TaV3S8 (P-3m1)

TaV3S8 was modelled from TaS2 (P-3m1) by replacing 75% of the Ta by V in an ordered pattern.

How was it computed?
Structure relaxed by r2SCAN+D3(BJ) in a DFT program. Relaxed separately: the hybrid HSE06+D3(BJ).

Computing times, on virtual CPUs of a shared AMD EPYC server
Method | k-points | One run
r2SCAN+D3(BJ) | 6×6×6 | 1.9 min on 1 CPU
r2SCAN+D3(BJ)-ATM | 6×6×6 | 1.8 min on 2 CPUs
HSE06+D3(BJ) | 6×6×6 | 90 s on 12 CPUs
PBEsol+DMFT (w2dynamics) | 6×6×6 | not given
One run is the wall time to compute the 12-atom cell from scratch, at fixed geometry with those k-points, plus any analysis of its bands, orbitals and charges, which differs between methods. DMFT's k-points and times are for primitive cells, which can have fewer atoms, and one run covers its bands and all the iterations of its loop.

r2SCAN+D3(BJ) tends to overstate a metal's moments. The formation energy's elemental references include the S8 molecule. HSE06+D3(BJ): In tests on layered crystals, this functional made a layer's own lattice about 1% too small, and put the layers about 3% too close. HSE06+D3(BJ) tends to make a metal's bands too wide and its moments too large, so a GGA is often nearer to measurement. Bulk TaV3S8 was computed with parallel spins. At its relaxed geometry under rVV10, the lower of two antiparallel starts ends within 15 meV per magnetic atom, so the true order is left open. That test may not hold for r2SCAN+D3(BJ), which finds much larger moments.

Where are the atoms?
{"space_group": "P-3m1 (No. 164)", "abc_angstrom": [6.625, 6.625, 5.725], "angles": [90, 90, 120], "sites": [["S", "2d", 0.3333, 0.6667, 0.2431], ["S", "6i", 0.3394, 0.1697, 0.253], ["V", "3e", 0, 0.5, 0], ["Ta", "1a", 0, 0, 0]]}

What is known of its stability?
At 0 K, r2SCAN+D3(BJ) finds it unstable, with imaginary vibration at the zone centre (down to 136i cm⁻¹), though rVV10 in a DFT program finds no imaginary vibration at the zone centre. Its r2SCAN+D3(BJ) energy of mixing from TaS2 and VS2 in the P-3m1 structure is −20 meV/atom.

What does the calculation predict?
Formation energy (eV/atom): r2SCAN+D3(BJ) gives −1.161, HSE06+D3(BJ) gives −1.178
Spin moment per atom (μB): r2SCAN+D3(BJ) gives 0.33, HSE06+D3(BJ) gives 0.33
Volume per atom (Å³): r2SCAN+D3(BJ) gives 18.13, HSE06+D3(BJ) gives 17.19

It has no band gap in r2SCAN+D3(BJ), and the states at the Fermi level are mainly V d. It has none in HSE06+D3(BJ) either. Dynamical mean-field theory (PBEsol+DMFT in w2dynamics; U = 4.9 eV and J = 0.64 eV on V d; a static U of 3 eV on S p) describes the paramagnet at 600 K. Such results depend on U and J, and some true Mott insulators stay metals. The paramagnet is a metal whose quasiparticles are damped, so its mass enhancement is rough. It has a mass enhancement of 1.7 and unscreened d moments of up to 0.7 μB.